Ti8Co7Ir (I4/mmm)

Ti8Co7Ir was built from TiIr (P4/mmm) by replacing 87.5% of the Ir by Co in an ordered pattern.

How was it computed?
We optimised the atoms and lattice with plane-wave r2SCAN in our DFT code, keeping the symmetry. We then ran the hybrid HSE06 (our DFT code) on the result.

Computing times, on virtual CPUs of a shared Intel Xeon server
Method | k-points | One run
r2SCAN (our DFT code) | 6×6×6 | 2.9 min on 6 CPUs
r2SCAN (VASP) | 6×6×6 | not given
r2SCAN (our DFT code, second run) | 6×6×6 | 3.6 min on 2 CPUs
HSE06 (our DFT code) | 6×6×6 | 6.1 min on 16 CPUs
HSE12 (our DFT code) | 6×6×6 | 6.8 min on 16 CPUs
PBEsol+DMFT (w2dynamics) | 6×6×6 | not given
One run is the wall time to compute the 16-atom cell from scratch, at fixed geometry with those k-points, plus any analysis of its bands, orbitals and charges, which differs between methods. DMFT's k-points and times are for primitive cells, which can have fewer atoms, and one run covers its bands and all the iterations of its loop.

r2SCAN tends to overstate a metal's moments. HSE06 tends to make a metal's bands too wide and its moments too large, so a GGA is often nearer to measurement. The density of states is a broadened average over interpolated bands, and can be 20% or more from the value at the Fermi level itself. Bulk Ti8Co7Ir was computed with parallel spins. At its relaxed geometry under PBEsol, the lower of two antiparallel starts ends within 15 meV per magnetic atom, so the true order is left open. That test may not hold for r2SCAN, which finds much larger moments.

Where are the atoms?
The crystal is tetragonal (I4/mmm). Its primitive cell in POSCAR format:
Ti8Co7Ir
1.0
6.0076 0 3.0099
0 6.0076 3.0099
-6.0076 0 3.0099
Ti Co Ir
8 7 1
Direct
0.0007 0.0029 0.0036
0.9993 0.4971 0.4964
0.2536 0.0029 0.7507
0.2536 0.4971 0.2566
0.4934 0.0029 0.4964
0.5066 0.4971 0.0036
0.7464 0.0029 0.2434
0.7464 0.4971 0.7493
0.25 0.25 0
0.25 0.75 0.5
0.5 0.25 0.75
0.5 0.75 0.25
0.75 0.25 0.5
0.75 0.75 0
0 0.25 0.25
0 0.75 0.75

What does the calculation predict?
Property | r2SCAN | HSE06
Formation energy (eV/atom) | −0.513 | n/a
Spin moment per atom (μB) | 0.44 | 0.44
Volume per atom (Å³) | 13.58 | n/a
Density of states within 0.4 eV of E_F (states/eV per atom) | 0.65 | 0.39

It has no band gap in r2SCAN, and the states at the Fermi level are mainly Ti d. It has none in HSE06 or HSE12 either. PBEsol in our DFT code disagrees on the density of states within 0.4 eV of E_F, giving 1.10 states/eV per atom. Dynamical mean-field theory (PBEsol+DMFT in w2dynamics; U = 7.3 eV and J = 0.88 eV on Co d; U = 3.7 eV and J = 0.57 eV on Ti d) describes the paramagnet at 600 K. Such results depend on U and J. The paramagnet is a Fermi liquid. It has a mass enhancement of 1.8 and unscreened d moments of up to 0.7 μB.

What is known of its stability?
At 0 K, the machine-learned potential PET-OMat-S finds no imaginary vibration at the zone centre. Its r2SCAN energy of mixing from TiIr and TiCo in the P4/mmm structure is −18 meV/atom.